Relaxed structures: MgZnSe2

In MgZnSe2, every Zn atom was replaced by Be, Cd or Hg. Each began in the structure of MgZnSe2, and the atoms and the lattice relaxed within its symmetry.

MgHgSe2 (R-3m), unstable to distortion according to a learned potential, relaxed in PBEsol (VASP):
{"group": "R-3m", "cell": {"a": 3.967, "c": 19.28}, "sites": [["Hg", "3a", 0, 0, 0], ["Mg", "3b", 0, 0, 0.5], ["Se", "6c", 0, 0, 0.2454]]}
